Crystal record: Ti8Ir (I4/mmm)

This crystal was built from V8Ir (I4/mmm) by replacing V by Ti.

Method
Structure relaxed by r2SCAN in the program VASP. Relaxed separately: PBEsol (VASP) and the machine-learned potential PET-OMat-S.

Computing times, on virtual CPUs of a shared Intel Xeon server
Method | k-points | One run
r2SCAN (VASP) | 10×10×10 | 4.5 min on 6 CPUs
PBEsol (VASP) | 10×10×10 | 5.5 min on 2 CPUs
PET-OMat-S | n/a | under 1 s on 1 CPU
One run is the wall time to compute the 9-atom cell from scratch, at fixed geometry with those k-points, plus any analysis of its bands, orbitals and charges, which differs between methods.

A machine-learned potential finds that this structure, once disturbed, distorts and gains at least 19 meV per atom. The density of states is a broadened average over interpolated bands, and can be 20% or more from the value at the Fermi level itself.

Structure
data_Ti8Ir
_symmetry_space_group_name_H-M 'I4/mmm'
_symmetry_Int_Tables_number 139
_cell_length_a 9.848
_cell_length_b 9.848
_cell_length_c 3.063
_cell_angle_alpha 90
_cell_angle_beta 90
_cell_angle_gamma 90
loop_
_atom_site_label
_atom_site_fract_x
_atom_site_fract_y
_atom_site_fract_z
Ti1 0.3402 0.3402 0
Ti2 0 0.3352 0
Ir1 0 0 0

Stability
At 0 K, PET-OMat-S finds it unstable against strain.

Properties
Property | Method and value
Formation energy (eV/atom) | r2SCAN gives −0.196, PBEsol gives −0.195, PET-OMat-S gives −0.189
Volume per atom (Å³) | r2SCAN gives 16.50, PBEsol gives 15.89, PET-OMat-S gives 16.53
Density of states at E_F (states/eV per atom) | r2SCAN gives 1.68, PBEsol gives 1.71

It has no band gap in r2SCAN, and the states at the Fermi level are mainly Ti d.